Relaxed structures: Sn4SSe2Te

Sheets with different numbers of (001) layers were taken from layered Sn4SSe2Te, stacked as in the bulk. Indices refer to the conventional cell of the ordered crystal (Pm). Each sheet stands free in vacuum, and its atoms and in-plane lattice relaxed.

A sheet of Sn4SSe2Te (Pm), 1 layer, relaxed in rev-vdW-DF2 (VASP):
8
Lattice="4.5431 0 0 0 4.2333 0 0 0 21.9583" pbc="T T F"
Sn 1.787 2.117 6.566
Se 4.476 0 6.949
Te 2.226 2.117 9.465
Sn 4.313 0 9.72
Sn 0.525 2.117 12.557
S 2.244 0 12.829
Se 4.53 2.117 15.245
Sn 2.614 0 15.4

A sheet of Sn4SSe2Te (Pm), 2 layers, relaxed in rev-vdW-DF2 (VASP):
16
Lattice="4.5637 0 0 0 4.2192 0 0 0 33.6271" pbc="T T F"
Sn 1.791 2.11 6.566
Se 4.504 0 6.963
Te 2.246 2.11 9.464
Sn 4.334 0 9.738
Sn 0.581 2.11 12.539
S 2.271 0 12.859
Se 4.556 2.11 15.236
Sn 2.68 0 15.469
Sn 1.648 2.11 18.181
Se 4.385 0 18.586
Te 2.129 2.11 21.119
Sn 4.209 0 21.384
Sn 0.458 2.11 24.226
S 2.183 0 24.495
Se 4.478 2.11 26.918
Sn 2.561 0 27.069
